Relaxed structures: Pb5S3SeTe

One point defect at a time was put into Pb5S3SeTe: S vacancy (site 3 of 3); Pb vacancy (site 1 of 5); Se interstitial. The perfect cell has 30 atoms. Its lattice was held, and the atoms relaxed.

Pb5S3SeTe (Imm2), relaxed in PBEsol:
{"group": "Imm2", "cell": {"a": 4.267, "b": 6.088, "c": 21.391}, "sites": [["Pb", "2a", 0, 0, 0.1885], ["Pb", "2a", 0, 0, 0.4096], ["Pb", "2a", 0, 0, 0.5992], ["Pb", "2a", 0, 0, 0.8055], ["Pb", "2a", 0, 0, 0.9985], ["S", "2b", 0, 0.5, 0.003], ["S", "2b", 0, 0.5, 0.4023], ["S", "2b", 0, 0.5, 0.5942], ["Se", "2b", 0, 0.5, 0.2003], ["Te", "2b", 0, 0.5, 0.7989]]}

Pb5S3SeTe (Imm2), relaxed in r2SCAN+rVV10:
{"group": "Imm2", "cell": {"a": 4.297, "b": 6.129, "c": 21.53}, "sites": [["Pb", "2a", 0, 0, 0.1888], ["Pb", "2a", 0, 0, 0.4096], ["Pb", "2a", 0, 0, 0.5993], ["Pb", "2a", 0, 0, 0.8053], ["Pb", "2a", 0, 0, 0.9986], ["S", "2b", 0, 0.5, 0.0029], ["S", "2b", 0, 0.5, 0.4023], ["S", "2b", 0, 0.5, 0.5942], ["Se", "2b", 0, 0.5, 0.1999], ["Te", "2b", 0, 0.5, 0.7991]]}

A neutral S vacancy (site 3 of 3) in Pb5S3SeTe (Imm2), 30-atom cell, relaxed in r2SCAN:
29
Lattice="4.3197 6.1652 0 8.6394 -6.1652 0 -2.1599 -3.0826 -10.8381" pbc="T T T"
S 6.48 -6.165 -10.77
Pb 6.471 -3.064 -10.823
S 2.145 0.012 -10.797
S 6.494 -0.012 -10.797
Pb 2.168 3.064 -10.823
S -0.002 -3.072 -8.802
S 4.322 -3.093 -8.802
Pb 4.32 -6.134 -8.667
Pb 0 -0.031 -8.667
Pb 4.32 0 -8.68
Pb 6.575 -3.082 -6.819
Pb 10.703 -3.083 -6.819
Pb 2.16 -3.083 -6.707
Se 6.48 -6.165 -6.53
Se 2.168 0.015 -6.518
Se 6.472 -0.015 -6.518
Te 4.356 -3.078 -4.393
Te 8.639 -3.083 -4.393
Te 4.283 3.078 -4.393
Pb 8.616 -6.166 -4.198
Pb 4.32 0 -4.211
Pb 8.663 0 -4.198
S 2.108 0.001 -2.071
S 6.531 -0.001 -2.071
S 10.799 0 -2.101
Pb 6.48 3.083 -2.006
Pb 6.491 -3.093 -1.93
Pb 10.788 -3.072 -1.93
Pb 4.32 0 -0.015

A neutral S vacancy (site 3 of 3) in Pb5S3SeTe (Imm2), 30-atom cell, relaxed in PBEsol:
29
Lattice="4.2671 6.0877 0 8.5341 -6.0877 0 -2.1335 -3.0438 -10.6957" pbc="T T T"
Pb 10.65 -3.058 -10.684
Pb 6.418 -3.03 -10.684
S 6.401 -6.088 -10.612
S 2.133 0.013 -10.648
S 6.401 -0.013 -10.648
S 4.27 -3.057 -8.676
S -0.003 -3.031 -8.676
Pb 4.264 -6.037 -8.561
Pb 0.003 -0.05 -8.561
Pb 4.267 0 -8.572
Pb 6.499 -3.042 -6.748
Pb 10.569 -3.045 -6.748
Pb 2.134 -3.044 -6.631
Se 6.401 -6.088 -6.423
Se 2.137 0.017 -6.404
Se 6.397 -0.017 -6.404
Te 4.325 -3.038 -4.353
Te 4.209 3.038 -4.353
Te 8.534 -3.044 -4.327
Pb 8.519 -6.089 -4.154
Pb 8.549 0.002 -4.154
Pb 4.267 0 -4.135
S 10.668 0 -2.064
S 2.086 -0.001 -2.037
S 6.448 0.001 -2.037
Pb 6.401 3.044 -1.991
Pb 6.414 -3.05 -1.914
Pb 10.654 -3.037 -1.914
Pb 4.267 0 -0.027

A neutral S vacancy (site 3 of 3) in Pb5S3SeTe (Imm2), 30-atom cell, relaxed in r2SCAN+rVV10:
29
Lattice="4.297 6.1286 0 8.5941 -6.1286 0 -2.1485 -3.0643 -10.7651" pbc="T T T"
S 6.446 -6.129 -10.686
Pb 10.727 -3.079 -10.741
Pb 6.461 -3.049 -10.741
S 2.139 0.012 -10.718
S 6.455 -0.012 -10.718
S -0.001 -3.051 -8.741
S 4.298 -3.078 -8.741
Pb 4.294 -6.113 -8.612
Pb 0.003 -0.016 -8.612
Pb 4.297 0 -8.625
Pb 6.544 -3.065 -6.789
Pb 10.644 -3.064 -6.789
Pb 2.149 -3.064 -6.672
Se 6.446 -6.129 -6.476
Se 2.156 0.016 -6.459
Se 6.438 -0.016 -6.459
Te 4.342 -3.059 -4.372
Te 8.594 -3.064 -4.362
Te 4.252 3.059 -4.372
Pb 8.575 -6.13 -4.174
Pb 4.297 0 -4.171
Pb 8.613 0.001 -4.174
S 2.095 0.001 -2.054
S 6.499 -0.001 -2.054
S 10.743 0 -2.083
Pb 6.446 3.064 -1.998
Pb 6.458 -3.069 -1.926
Pb 10.73 -3.06 -1.926
Pb 4.297 0 -0.019

A neutral Pb vacancy (site 1 of 5) in Pb5S3SeTe (Imm2), 30-atom cell, relaxed in r2SCAN:
29
Lattice="4.3197 6.1652 0 8.6394 -6.1652 0 -2.1599 -3.0826 -10.8381" pbc="T T T"
S 6.526 -5.961 -10.775
Pb 2.122 -3.055 -10.834
Pb 6.517 -3.111 -10.834
S 2.113 -0.204 -10.775
S 6.48 0 -10.803
S 4.32 -3.083 -8.829
Pb 4.322 -6.223 -8.694
S 0.099 -3.087 -8.726
S 8.54 -3.078 -8.726
Pb 0 0 -8.721
Pb 4.317 0.058 -8.694
Pb 2.16 3.083 -6.911
Pb 2.161 -3.078 -6.812
Pb 6.478 -3.087 -6.812
Se 6.48 0 -6.585
Se 6.463 -6.18 -6.519
Se 2.176 0.015 -6.519
Te 8.653 -3.093 -4.379
Te 4.307 3.093 -4.379
Te 4.32 -3.083 -4.267
Pb 0 0 -4.061
Pb 4.293 0.002 -4.143
Pb 8.666 -0.002 -4.143
S 2.23 0.003 -2.253
S 10.729 -0.003 -2.253
S 6.48 0 -2.18
Pb 6.505 -3.13 -1.874
Pb 6.454 3.13 -1.874
Pb 2.16 3.083 -1.843

A neutral Pb vacancy (site 1 of 5) in Pb5S3SeTe (Imm2), 30-atom cell, relaxed in PBEsol:
29
Lattice="4.2671 6.0877 0 8.5341 -6.0877 0 -2.1335 -3.0438 -10.6957" pbc="T T T"
S 6.425 -5.892 -10.616
S 2.109 -0.195 -10.616
S 6.401 0 -10.635
S 4.267 -3.044 -8.7
Pb 4.279 -6.132 -8.595
S 0.08 -3.05 -8.625
S 8.454 -3.037 -8.625
Pb 0 0 -8.613
Pb 4.255 0.044 -8.595
Pb 2.134 3.044 -6.827
Pb 2.135 -3.043 -6.723
Pb 6.399 -3.044 -6.723
Se 6.401 0 -6.453
Se 6.401 -6.1 -6.397
Se 2.133 0.012 -6.397
Te 8.558 -3.051 -4.312
Te 4.243 3.051 -4.312
Te 4.267 -3.044 -4.226
Pb 4.257 0 -4.114
Pb 8.544 0 -4.114
Pb 0 0 -4.039
S 2.209 0.006 -2.209
S 10.592 -0.006 -2.209
S 6.401 0 -2.134
Pb 6.435 -3.101 -1.863
Pb 6.366 3.101 -1.863
Pb 2.134 3.044 -1.831
Pb 4.23 0.009 -0.022
Pb 8.571 -0.009 -0.022

A neutral Pb vacancy (site 1 of 5) in Pb5S3SeTe (Imm2), 30-atom cell, relaxed in r2SCAN+rVV10:
29
Lattice="4.297 6.1286 0 8.5941 -6.1286 0 -2.1485 -3.0643 -10.7651" pbc="T T T"
S 6.477 -5.947 -10.685
S 2.117 -0.181 -10.685
S 6.446 0 -10.707
S 4.297 -3.064 -8.764
S 0.082 -3.07 -8.69
S 8.512 -3.059 -8.69
Pb 0 0 -8.666
Pb 4.307 -6.179 -8.643
Pb 4.287 0.05 -8.643
Pb 2.149 3.064 -6.877
Pb 2.146 -3.062 -6.769
Pb 6.448 -3.067 -6.769
Se 6.446 0 -6.503
Se 6.438 -6.14 -6.446
Se 2.156 0.012 -6.446
Te 8.615 -3.073 -4.34
Te 4.276 3.073 -4.34
Te 4.297 -3.064 -4.248
Pb 0 0 -4.056
Pb 4.279 0.001 -4.136
Pb 8.612 -0.001 -4.136
S 2.213 0.005 -2.224
S 6.446 0 -2.162
S 10.678 -0.005 -2.224
Pb 6.477 -3.129 -1.868
Pb 6.414 3.129 -1.868
Pb 2.149 3.064 -1.833
Pb 4.26 0.022 -0.016
Pb 8.631 -0.022 -0.016

A neutral Se interstitial in Pb5S3SeTe (Imm2), 30-atom cell, relaxed in r2SCAN:
31
Lattice="4.3197 6.1652 0 8.6394 -6.1652 0 -2.1599 -3.0826 -10.8381" pbc="T T T"
S 2.179 -6.025 -10.78
Pb 2.167 -3.126 -10.791
Pb 6.574 -3.075 -10.826
S 6.564 -6.01 -10.7
Pb 2.368 2.803 -10.608
S 4.416 -2.994 -8.886
Pb 4.302 -0.14 -8.763
Pb 4.318 -6.305 -8.748
S 0.192 -2.951 -8.657
S 8.65 -3.032 -8.737
Pb -0.032 -0.046 -8.655
Pb 6.497 -3.15 -6.753
Pb 2.205 -3.118 -6.695
Se 6.339 -0.02 -6.735
Pb 2.186 3.075 -6.652
Se 6.481 -6.172 -6.58
Se 2.176 -0.009 -6.506
Pb 8.579 -6.206 -4.389
Te 8.665 -3.043 -4.406
Pb 8.11 0.073 -4.392
Te 4.401 3.05 -4.395
Te 4.482 -3.102 -4.27
Pb 4.113 -0.039 -4.195
Se 10.41 -0.692 -2.784
S 2.146 -0.17 -2.093
S 6.387 0.227 -2.141
Pb 6.491 3.077 -1.971
Pb 6.521 -2.657 -1.917
Pb 2.063 2.691 -1.86
S 6.975 -5.325 -1.434
S 4.264 3.09 -0.047

A neutral Se interstitial in Pb5S3SeTe (Imm2), 30-atom cell, relaxed in PBEsol:
31
Lattice="4.2671 6.0877 0 8.5341 -6.0877 0 -2.1335 -3.0438 -10.6957" pbc="T T T"
Pb 2.147 -3.078 -10.655
S 2.141 -6.03 -10.636
S 6.471 -6.044 -10.555
Pb 2.334 2.795 -10.467
S 4.354 -3.02 -8.76
Pb 4.224 -0.1 -8.669
Pb 4.287 -6.176 -8.638
S 8.561 -3.044 -8.641
Pb 8.491 -6.111 -8.535
S 0.171 -2.974 -8.535
Pb 6.424 -3.081 -6.69
Pb 2.208 -3.051 -6.598
Se 6.221 -0.012 -6.637
Pb 2.169 3.066 -6.583
Se 6.363 -6.075 -6.447
Se 2.114 0.002 -6.394
Pb 8.009 0.106 -4.383
Te 8.571 -2.971 -4.323
Te 4.337 3.038 -4.315
Pb 8.472 -6.088 -4.248
Te 4.452 -3.047 -4.211
Pb 4.102 -0.014 -4.18
Se 10.195 -0.745 -2.741
S 2.123 -0.183 -2.077
S 6.303 0.238 -2.106
Pb 6.427 3.046 -1.95
Pb 6.476 -2.592 -1.877
Pb 2.081 2.617 -1.841
S 6.918 -5.252 -1.484
Pb 8.65 0.053 -0.047
S 4.218 2.983 -0.002

A neutral Se interstitial in Pb5S3SeTe (Imm2), 30-atom cell, relaxed in r2SCAN+rVV10:
31
Lattice="4.297 6.1286 0 8.5941 -6.1286 0 -2.1485 -3.0643 -10.7651" pbc="T T T"
S 2.155 -6.03 -10.704
Pb 2.161 -3.099 -10.729
S 6.521 -6.02 -10.612
Pb 2.355 2.792 -10.531
S 4.38 -3.004 -8.832
Pb 4.31 -6.244 -8.694
S 8.606 -3.037 -8.687
Pb 4.269 -0.119 -8.717
Pb 8.558 -6.16 -8.593
S 0.192 -2.957 -8.593
Pb 6.459 -3.121 -6.718
Se 6.272 -0.022 -6.677
Pb 2.208 -3.087 -6.643
Pb 2.178 3.071 -6.616
Se 6.419 -6.132 -6.508
Se 2.145 -0.01 -6.443
Te 8.612 -3.02 -4.373
Pb 8.099 0.08 -4.405
Te 4.364 3.04 -4.354
Pb 8.547 -6.155 -4.313
Te 4.466 -3.082 -4.227
Pb 4.128 -0.029 -4.198
Se 10.322 -0.703 -2.734
S 2.131 -0.179 -2.092
S 6.362 0.236 -2.135
Pb 6.463 3.062 -1.965
Pb 6.504 -2.616 -1.902
Pb 2.062 2.653 -1.856
S 6.971 -5.276 -1.452
Pb 8.694 0.037 -0.019
S 4.227 3.037 -0.026
